Ti2Mo2C3Si (P63/mmc)

The starting structure is that of Nb4AlC3 (P6_3/mmc), with Nb replaced by equal parts of Ti and Mo and Al replaced by Si in one ordered arrangement.

How was it computed?
VASP relaxed the cell in PBE, with PBE PAW potentials (C, Si, Ti_sv, Mo_sv), a 520 eV cutoff, Gaussian smearing of 0.1 eV. A copy was also relaxed with the machine-learned potential SevenNet-0.

Computing times, on virtual CPUs of a shared server
Method | k-points | One run
PBE (VASP) | 12×12×2 | 2.2 min on 6 CPUs
SevenNet-0 | n/a | under 1 s on 1 CPU
One run is the wall time to compute the 16-atom cell from scratch, at fixed geometry with those k-points, plus any analysis of its bands, orbitals and charges, which differs between methods.

The density of states is a broadened average over interpolated bands, and can be 20% or more from the value at the Fermi level itself. The formation energy's elemental references include diamond-cubic C. The k-mesh alone can make changes of about 3% in the density of states, so its trend here is hardly resolved.

What does the calculation predict?
Property | Method and value
Formation energy (eV/atom) | PBE gives −0.445, SevenNet-0 gives −0.500
Volume per atom (Å³) | PBE gives 11.68, SevenNet-0 gives 11.76
Bulk modulus (GPa) | SevenNet-0 gives 221
Density of states within 0.4 eV of E_F (states/eV per atom) | PBE gives 0.45

It has no band gap in PBE, and the states at the Fermi level are mainly Mo d and Ti d.

What is known of its stability?
At 0 K, SevenNet-0 finds it unstable, with imaginary vibration in a supercell of 64 atoms (down to 79i cm⁻¹).

Where are the atoms?
data_Ti2Mo2C3Si
_symmetry_space_group_name_H-M 'P63/mmc'
_symmetry_Int_Tables_number 194
_cell_length_a 3.075
_cell_length_b 3.075
_cell_length_c 22.823
_cell_angle_alpha 90
_cell_angle_beta 90
_cell_angle_gamma 120
loop_
_atom_site_label
_atom_site_fract_x
_atom_site_fract_y
_atom_site_fract_z
C1 0.6667 0.3333 0.1125
C2 0 0 0
Si1 0.3333 0.6667 0.25
Ti1 0 0 0.1607
Mo1 0.3333 0.6667 0.0585